Tetragonal Sb4N5 from first principles

This crystal was built from Ta4N5 (I4/m) by replacing Ta by Sb.

VASP relaxed the cell in PBE, with PBE PAW potentials (N, Sb), a 520 eV cutoff, Gaussian smearing of 0.1 eV. A copy was also relaxed with the machine-learned potential PET-OMat-S.

Computing times, on virtual CPUs of a shared server
Method | k-points | One run
PBE (VASP) | 9×9×9 | 3.3 min on 2 CPUs
PET-OMat-S | n/a | under 1 s on 1 CPU
One run is the wall time to compute the 9-atom cell from scratch, at fixed geometry with those k-points, plus any analysis of its bands, orbitals and charges, which differs between methods.

A machine-learned potential finds that this structure, once disturbed, distorts and gains at least 180 meV per atom. The density of states is a broadened average over interpolated bands, and can be 20% or more from the value at the Fermi level itself.

The crystal is tetragonal, I4/m (No. 87), with a = 7.720 Å, c = 4.639 Å. Its sites are N 2b (0, 0, 1/2), 8h (0.096, 0.336, 0); Sb 8h (0.412, 0.211, 0).

Formation energy (eV/atom): PBE gives 0.846, PET-OMat-S gives 0.765
Volume per atom (Å³): PBE gives 15.36, PET-OMat-S gives 15.34
Density of states at E_F (states/eV per atom): PBE gives 0.27

It has no band gap in PBE, and the states at the Fermi level are mainly N p and Sb s.

At 0 K, PET-OMat-S finds it unstable, with imaginary vibration at the zone centre (down to 157i cm⁻¹). In PBE it is unstable against its elements.